Relaxed structures: Rh3ReAs4

In Rh3ReAs4, a fraction x of the Re atoms was replaced by Cr. Every composition used one cell of 16 atoms with 2 of these sites, and the atoms and the lattice relaxed.

Rh3ReAs4 (Pm), relaxed in PBEsol:
{"group": "Pm", "cell": {"a": 5.656, "b": 3.501, "c": 6.209, "beta": 90.65}, "sites": [["As", "1a", 0.3066, 0, 0.2791], ["As", "1a", 0.8129, 0, 0.6188], ["As", "1b", 0.2023, 0.5, 0.7734], ["As", "1b", 0.7009, 0.5, 0.1145], ["Re", "1a", 0.0026, 0, 0.0015], ["Rh", "1a", 0.5004, 0, 0.8898], ["Rh", "1b", 0.0047, 0.5, 0.3992], ["Rh", "1b", 0.5049, 0.5, 0.4944]]}

Rh3CrAs4 (Pm), spin-polarized, relaxed in PBEsol:
{"group": "Pm", "cell": {"a": 5.53, "b": 3.573, "c": 6.07, "beta": 90.08}, "sites": [["As", "1a", 0.3039, 0, 0.2775], ["As", "1a", 0.8188, 0, 0.6198], ["As", "1b", 0.1943, 0.5, 0.7859], ["As", "1b", 0.7075, 0.5, 0.1051], ["Cr", "1a", 0.998, 0, 0.0004], ["Rh", "1a", 0.4991, 0, 0.8957], ["Rh", "1b", 0.0077, 0.5, 0.3912], ["Rh", "1b", 0.5059, 0.5, 0.4949]]}
